Orthorhombic Sr2AuZn from first principles

Sr2AuZn was derived from Sr2IrZn (Amm2) by replacing Ir by Au.

Method
Our DFT code relaxed the cell in r2SCAN, with our DFT code's soft PAW datasets, plane waves to 500 eV, Gaussian smearing of 0.1 eV. A copy was also relaxed with PBEsol (our DFT code).

Computing times, on virtual CPUs of a shared AMD EPYC server
Method | k-points | One run
r2SCAN (our DFT code) | 9×9×9 | 2 min on 1 CPU
PBEsol (our DFT code) | 9×9×9 | 59 s on 1 CPU
SCAN (VASP) | 9×9×9 | not given
HSE06 (our DFT code) | 7×7×7 | 2.4 min on 4 CPUs
HISS+SOC (our DFT code) | 7×7×7 | 11 min on 12 CPUs
One run is the wall time to compute the 4-atom cell from scratch, at fixed geometry with those k-points, plus any analysis of its bands, orbitals and charges, which differs between methods.

The plasma energy is the unscreened one, from the bands' slopes on the Fermi surface, which was sampled on a fine grid of its own, and not on the k-mesh. It is not the plasmon's energy, which is shifted by transitions between bands. Among metals that have been measured, Drude fits to optical data mostly come within 10% of such values for simple and noble metals. They are up to about 40% lower for transition metals and their compounds, and lower still for strongly correlated ones. The mean over directions is a root mean square. Spin-orbit coupling can matter with Au: in tests on metals with 5d elements, it lowered the plasma energy by 5% typically and 17% at most. The resistivity is only the part that phonons cause in a perfect, ordered crystal, by the Boltzmann equation with harmonic phonons and no thermal expansion. In tests, half of 74 compounds measured 1.1 to 2 times r2SCAN's value, or 1.2 to 2.1 times PBEsol's, in part from their defects. A quarter measured more, carbides often several times as much, and a few about a third less than was computed. Spin-orbit coupling is left out, and can matter with Au: in tests with Ta, W, Re, Ir and Pt, leaving it out put the resistivity 4 to 36% low. The mean over directions is the inverse of the mean conductivity, and is near a polycrystal's value.

Structure
Orthorhombic, Amm2 (No. 38), with a = 4.520 Å, b = 4.567 Å, c = 11.747 Å
Zn 2b (1/2, 0, 0.4188)
Sr 2a (0, 0, 0.0014), 2b (1/2, 0, 0.7167)
Au 2a (0, 0, 0.2964)

Properties
Formation energy (eV/atom): r2SCAN gives −0.522, PBEsol gives −0.469
Volume per atom (Å³): r2SCAN gives 30.31, PBEsol gives 29.14
Resistivity from phonons at 300 K (mean over directions), in μΩ cm: r2SCAN gives 26.0, PBEsol gives 20.4
Drude plasma energy (mean over directions), in eV: r2SCAN gives 3.79, PBEsol gives 3.85

It has no band gap in r2SCAN. It has none in HSE06 or HISS+SOC either. VdW-DF2 in the program VASP disagrees on the formation energy, giving −0.724 eV/atom.

Stability
At 0 K, r2SCAN finds no imaginary vibration in a supercell of 108 atoms.